Relaxed structures: Pt5SSe4Te5

One point defect at a time was put into Pt5SSe4Te5: Se vacancy (site 2 of 4); Te vacancy (site 4 of 5); Cu interstitial. The perfect cell has 45 atoms. Its lattice was held, and the atoms relaxed.

Pt5SSe4Te5 (P3m1), relaxed in rVV10:
{"group": "P3m1", "cell": {"a": 3.971, "c": 25.931}, "sites": [["Pt", "1c", "2/3", "1/3", 0.0113], ["Pt", "1c", "2/3", "1/3", 0.202], ["Pt", "1c", "2/3", "1/3", 0.3886], ["Pt", "1c", "2/3", "1/3", 0.5898], ["Pt", "1c", "2/3", "1/3", 0.8085], ["S", "1a", 0, 0, 0.1592], ["Se", "1a", 0, 0, 0.3403], ["Se", "1b", "1/3", "2/3", 0.2495], ["Se", "1b", "1/3", "2/3", 0.4366], ["Se", "1b", "1/3", "2/3", 0.8587], ["Te", "1a", 0, 0, 0.5331], ["Te", "1a", 0, 0, 0.7537], ["Te", "1a", 0, 0, 0.9549], ["Te", "1b", "1/3", "2/3", 0.0676], ["Te", "1b", "1/3", "2/3", 0.6462]]}

A neutral Se vacancy (site 2 of 4) in Pt5SSe4Te5 (P3m1), 45-atom cell, relaxed in r2SCAN+rVV10:
{"group": "P31m", "cell": {"a": 6.737, "c": 25.556}, "sites": [["Pt", "3c", 0, 0.6649, 0.0192], ["Pt", "3c", 0, 0.6657, 0.8148], ["Pt", "3c", 0, 0.666, 0.3821], ["Pt", "3c", 0, 0.6664, 0.5839], ["Pt", "3c", 0, 0.682, 0.2009], ["S", "3c", 0, 0.2833, 0.159], ["Se", "1a", 0, 0, 0.4281], ["Se", "1a", 0, 0, 0.8655], ["Se", "2b", "1/3", "2/3", 0.2426], ["Se", "2b", "1/3", "2/3", 0.4295], ["Se", "2b", "1/3", "2/3", 0.8643], ["Se", "3c", 0, 0.3327, 0.3334], ["Te", "1a", 0, 0, 0.08], ["Te", "1a", 0, 0, 0.6402], ["Te", "2b", "1/3", "2/3", 0.075], ["Te", "2b", "1/3", "2/3", 0.6401], ["Te", "3c", 0, 0.3291, 0.9633], ["Te", "3c", 0, 0.3328, 0.7601], ["Te", "3c", 0, 0.3336, 0.5279]]}

A neutral Se vacancy (site 2 of 4) in Pt5SSe4Te5 (P3m1), 45-atom cell, relaxed in rVV10:
{"group": "P31m", "cell": {"a": 6.878, "c": 25.931}, "sites": [["Pt", "3c", 0, 0.6646, 0.0167], ["Pt", "3c", 0, 0.6653, 0.8115], ["Pt", "3c", 0, 0.666, 0.3838], ["Pt", "3c", 0, 0.6663, 0.5872], ["Pt", "3c", 0, 0.6827, 0.2016], ["S", "3c", 0, 0.2854, 0.1599], ["Se", "1a", 0, 0, 0.4304], ["Se", "1a", 0, 0, 0.8628], ["Se", "2b", "1/3", "2/3", 0.2438], ["Se", "2b", "1/3", "2/3", 0.4317], ["Se", "2b", "1/3", "2/3", 0.8616], ["Se", "3c", 0, 0.3334, 0.3347], ["Te", "1a", 0, 0, 0.078], ["Te", "1a", 0, 0, 0.6439], ["Te", "2b", "1/3", "2/3", 0.0729], ["Te", "2b", "1/3", "2/3", 0.6436], ["Te", "3c", 0, 0.3283, 0.9603], ["Te", "3c", 0, 0.3323, 0.7566], ["Te", "3c", 0, 0.3336, 0.5306]]}

A neutral Te vacancy (site 4 of 5) in Pt5SSe4Te5 (P3m1), 45-atom cell, relaxed in r2SCAN+rVV10:
{"group": "P31m", "cell": {"a": 6.737, "c": 25.556}, "sites": [["Pt", "3c", 0, 0.6638, 0.8069], ["Pt", "3c", 0, 0.6649, 0.3897], ["Pt", "3c", 0, 0.6661, 0.2024], ["Pt", "3c", 0, 0.6664, 0.0104], ["Pt", "3c", 0, 0.6694, 0.5904], ["S", "3c", 0, 0.3324, 0.1598], ["Se", "1a", 0, 0, 0.2499], ["Se", "1a", 0, 0, 0.4397], ["Se", "1a", 0, 0, 0.8556], ["Se", "2b", "1/3", "2/3", 0.2493], ["Se", "2b", "1/3", "2/3", 0.4367], ["Se", "2b", "1/3", "2/3", 0.8565], ["Se", "3c", 0, 0.3301, 0.342], ["Te", "1a", 0, 0, 0.0664], ["Te", "2b", "1/3", "2/3", 0.0662], ["Te", "2b", "1/3", "2/3", 0.646], ["Te", "3c", 0, 0.3236, 0.5364], ["Te", "3c", 0, 0.3282, 0.7518], ["Te", "3c", 0, 0.3332, 0.9546]]}

A neutral Te vacancy (site 4 of 5) in Pt5SSe4Te5 (P3m1), 45-atom cell, relaxed in rVV10:
{"group": "P31m", "cell": {"a": 6.878, "c": 25.931}, "sites": [["Pt", "3c", 0, 0.6638, 0.8067], ["Pt", "3c", 0, 0.6648, 0.3896], ["Pt", "3c", 0, 0.6662, 0.2025], ["Pt", "3c", 0, 0.6663, 0.0104], ["Pt", "3c", 0, 0.6692, 0.5907], ["S", "3c", 0, 0.3323, 0.1595], ["Se", "1a", 0, 0, 0.2505], ["Se", "1a", 0, 0, 0.4398], ["Se", "1a", 0, 0, 0.856], ["Se", "2b", "1/3", "2/3", 0.2497], ["Se", "2b", "1/3", "2/3", 0.4371], ["Se", "2b", "1/3", "2/3", 0.8568], ["Se", "3c", 0, 0.3298, 0.3414], ["Te", "1a", 0, 0, 0.0669], ["Te", "2b", "1/3", "2/3", 0.0666], ["Te", "2b", "1/3", "2/3", 0.6465], ["Te", "3c", 0, 0.322, 0.5362], ["Te", "3c", 0, 0.3286, 0.7513], ["Te", "3c", 0, 0.3333, 0.9541]]}

A neutral Cu interstitial in Pt5SSe4Te5 (P3m1), 45-atom cell, relaxed in r2SCAN+rVV10:
{"group": "P31m", "cell": {"a": 6.737, "c": 25.556}, "sites": [["Cu", "1a", 0, 0, 0.906], ["Pt", "1a", 0, 0, 0.0143], ["Pt", "1a", 0, 0, 0.203], ["Pt", "1a", 0, 0, 0.3878], ["Pt", "1a", 0, 0, 0.5871], ["Pt", "1a", 0, 0, 0.8012], ["Pt", "2b", "1/3", "2/3", 0.0164], ["Pt", "2b", "1/3", "2/3", 0.2032], ["Pt", "2b", "1/3", "2/3", 0.3877], ["Pt", "2b", "1/3", "2/3", 0.5868], ["Pt", "2b", "1/3", "2/3", 0.8017], ["S", "3c", 0, 0.6657, 0.1606], ["Se", "3c", 0, 0.3332, 0.2502], ["Se", "3c", 0, 0.3334, 0.4353], ["Se", "3c", 0, 0.3376, 0.8526], ["Se", "3c", 0, 0.6665, 0.3399], ["Te", "3c", 0, 0.3311, 0.0715], ["Te", "3c", 0, 0.3341, 0.6428], ["Te", "3c", 0, 0.6554, 0.9586], ["Te", "3c", 0, 0.6663, 0.7471], ["Te", "3c", 0, 0.6669, 0.5307]]}

A neutral Cu interstitial in Pt5SSe4Te5 (P3m1), 45-atom cell, relaxed in rVV10:
{"group": "P31m", "cell": {"a": 6.878, "c": 25.931}, "sites": [["Cu", "1a", 0, 0, 0.9064], ["Pt", "1a", 0, 0, 0.0132], ["Pt", "1a", 0, 0, 0.2029], ["Pt", "1a", 0, 0, 0.3877], ["Pt", "1a", 0, 0, 0.5873], ["Pt", "1a", 0, 0, 0.8025], ["Pt", "2b", "1/3", "2/3", 0.0155], ["Pt", "2b", "1/3", "2/3", 0.203], ["Pt", "2b", "1/3", "2/3", 0.3878], ["Pt", "2b", "1/3", "2/3", 0.5869], ["Pt", "2b", "1/3", "2/3", 0.8024], ["S", "3c", 0, 0.6656, 0.1602], ["Se", "3c", 0, 0.3331, 0.2504], ["Se", "3c", 0, 0.3333, 0.4356], ["Se", "3c", 0, 0.341, 0.8538], ["Se", "3c", 0, 0.6665, 0.3395], ["Te", "3c", 0, 0.3307, 0.0709], ["Te", "3c", 0, 0.3342, 0.6434], ["Te", "3c", 0, 0.6531, 0.9572], ["Te", "3c", 0, 0.6669, 0.5304], ["Te", "3c", 0, 0.6672, 0.7477]]}
